Relaxed structures: BaSnO3

Superlattices of BaSnO3 and BaTaO3 were built with (111) interfaces. Each has n planes of Sn and then n of Ta, and n was varied. Each stands free: its atoms and lattice relaxed, so the two kinds of layer share one in-plane lattice. The two pure crystals are given unstrained, in the same structure.

Ba2TaSnO6 (Fm-3m), 1 + 1 superlattice, unstable to distortion according to a learned potential, relaxed in PBEsol (Quantum ESPRESSO):
{"group": "Fm-3m", "cell": {"a": 8.409}, "sites": [["Ba", "8c", 0.25, 0.25, 0.25], ["O", "24e", 0, 0, 0.2363], ["Sn", "4b", 0, 0, 0.5], ["Ta", "4a", 0, 0, 0]]}
